Relaxed structures: Li4Ag2ZnGe

In Li4Ag2ZnGe, one Ge atom in 4 was replaced by Al, Si or Ga. All runs used one cell of 32 atoms, in which the atoms and the lattice relaxed.

Al substituting for Ge in Li4Ag2ZnGe (R3m), 1 in 4, relaxed in PBEsol (VASP):
{"group": "R3m", "cell": {"a": 8.747, "c": 21.488}, "sites": [["Ag", "3a", 0, 0, 0.1237], ["Ag", "3a", 0, 0, 0.6263], ["Ag", "9b", 0.0001, 0.5001, 0.1246], ["Ag", "9b", 0.0022, 0.5011, 0.6263], ["Al", "3a", 0, 0, 0.9988], ["Ge", "9b", 0.0013, 0.5006, 0.9991], ["Li", "3a", 0, 0, 0.252], ["Li", "3a", 0, 0, 0.3741], ["Li", "3a", 0, 0, 0.7482], ["Li", "3a", 0, 0, 0.8725], ["Li", "9b", 0.0013, 0.5007, 0.2513], ["Li", "9b", 0.0078, 0.5039, 0.3752], ["Li", "9b", 0.1671, 0.3342, 0.2085], ["Li", "9b", 0.1675, 0.3349, 0.082], ["Zn", "3a", 0, 0, 0.5008], ["Zn", "9b", 0.1668, 0.3335, 0.8343]]}

Si substituting for Ge in Li4Ag2ZnGe (R3m), 1 in 4, relaxed in PBEsol (VASP):
{"group": "R3m", "cell": {"a": 8.725, "c": 21.373}, "sites": [["Ag", "3a", 0, 0, 0.1262], ["Ag", "3a", 0, 0, 0.6218], ["Ag", "9b", 0.0072, 0.5036, 0.1271], ["Ag", "9b", 0.1668, 0.3335, 0.9579], ["Ge", "9b", 0.0009, 0.5004, 0.4991], ["Li", "3a", 0, 0, 0.2482], ["Li", "3a", 0, 0, 0.3756], ["Li", "3a", 0, 0, 0.7517], ["Li", "3a", 0, 0, 0.8741], ["Li", "9b", 0.0002, 0.5001, 0.7515], ["Li", "9b", 0.1668, 0.3335, 0.7084], ["Li", "9b", 0.167, 0.334, 0.5819], ["Li", "9b", 0.1675, 0.3349, 0.2072], ["Si", "3a", 0, 0, 0.4993], ["Zn", "3a", 0, 0, 0.0008], ["Zn", "9b", 0.1672, 0.3344, 0.3343]]}

Ga substituting for Ge in Li4Ag2ZnGe (R3m), 1 in 4, relaxed in PBEsol (VASP):
{"group": "R3m", "cell": {"a": 8.739, "c": 21.474}, "sites": [["Ag", "3a", 0, 0, 0.3737], ["Ag", "3a", 0, 0, 0.8756], ["Ag", "9b", 0.1668, 0.3336, 0.2087], ["Ag", "9b", 0.1668, 0.3337, 0.7073], ["Ga", "3a", 0, 0, 0.0013], ["Ge", "9b", 0.167, 0.3339, 0.3341], ["Li", "3a", 0, 0, 0.1254], ["Li", "3a", 0, 0, 0.2516], ["Li", "3a", 0, 0, 0.626], ["Li", "3a", 0, 0, 0.7482], ["Li", "9b", 0.0004, 0.5002, 0.1248], ["Li", "9b", 0.0014, 0.5007, 0.2514], ["Li", "9b", 0.1673, 0.3346, 0.082], ["Li", "9b", 0.168, 0.3361, 0.9588], ["Zn", "3a", 0, 0, 0.4991], ["Zn", "9b", 0.1669, 0.3339, 0.8325]]}
